Relaxed structures: Ga2AlN3

In Ga2AlN3, every N atom was replaced by P, As or Sb. Each began in the structure of Ga2AlN3, and the atoms and the lattice relaxed within its symmetry.

Ga2AlN3 (P3m1), relaxed in LDA:
{"group": "P3m1", "cell": {"a": 3.131, "c": 15.237}, "sites": [["Al", "1b", "1/3", "2/3", 0.6669], ["Al", "1c", "2/3", "1/3", 0.8284], ["Ga", "1b", "1/3", "2/3", 0.3318], ["Ga", "1b", "1/3", "2/3", 0.9935], ["Ga", "1c", "2/3", "1/3", 0.1627], ["Ga", "1c", "2/3", "1/3", 0.5008], ["N", "1b", "1/3", "2/3", 0.2046], ["N", "1b", "1/3", "2/3", 0.5434], ["N", "1b", "1/3", "2/3", 0.866], ["N", "1c", "2/3", "1/3", 0.0356], ["N", "1c", "2/3", "1/3", 0.3737], ["N", "1c", "2/3", "1/3", 0.705]]}

Ga2AlP3 (P3m1), relaxed in LDA:
{"group": "P3m1", "cell": {"a": 3.811, "c": 18.841}, "sites": [["Al", "1b", "1/3", "2/3", 0.663], ["Al", "1c", "2/3", "1/3", 0.8307], ["Ga", "1b", "1/3", "2/3", 0.3297], ["Ga", "1b", "1/3", "2/3", 0.9974], ["Ga", "1c", "2/3", "1/3", 0.1636], ["Ga", "1c", "2/3", "1/3", 0.4957], ["P", "1b", "1/3", "2/3", 0.2053], ["P", "1b", "1/3", "2/3", 0.5378], ["P", "1b", "1/3", "2/3", 0.873], ["P", "1c", "2/3", "1/3", 0.0392], ["P", "1c", "2/3", "1/3", 0.3714], ["P", "1c", "2/3", "1/3", 0.7055]]}

Ga2AlAs3 (P3m1), relaxed in LDA:
{"group": "P3m1", "cell": {"a": 3.956, "c": 19.554}, "sites": [["Al", "1b", "1/3", "2/3", 0.6633], ["Al", "1c", "2/3", "1/3", 0.8306], ["As", "1b", "1/3", "2/3", 0.2053], ["As", "1b", "1/3", "2/3", 0.5382], ["As", "1b", "1/3", "2/3", 0.8725], ["As", "1c", "2/3", "1/3", 0.0389], ["As", "1c", "2/3", "1/3", 0.3716], ["As", "1c", "2/3", "1/3", 0.7056], ["Ga", "1b", "1/3", "2/3", 0.3298], ["Ga", "1b", "1/3", "2/3", 0.997], ["Ga", "1c", "2/3", "1/3", 0.1635], ["Ga", "1c", "2/3", "1/3", 0.496]]}

Ga2AlSb3 (P3m1), relaxed in LDA:
{"group": "P3m1", "cell": {"a": 4.275, "c": 21.159}, "sites": [["Al", "1b", "1/3", "2/3", 0.6626], ["Al", "1c", "2/3", "1/3", 0.8309], ["Ga", "1b", "1/3", "2/3", 0.3296], ["Ga", "1b", "1/3", "2/3", 0.9978], ["Ga", "1c", "2/3", "1/3", 0.1638], ["Ga", "1c", "2/3", "1/3", 0.4953], ["Sb", "1b", "1/3", "2/3", 0.2053], ["Sb", "1b", "1/3", "2/3", 0.5372], ["Sb", "1b", "1/3", "2/3", 0.8736], ["Sb", "1c", "2/3", "1/3", 0.0395], ["Sb", "1c", "2/3", "1/3", 0.3712], ["Sb", "1c", "2/3", "1/3", 0.7056]]}
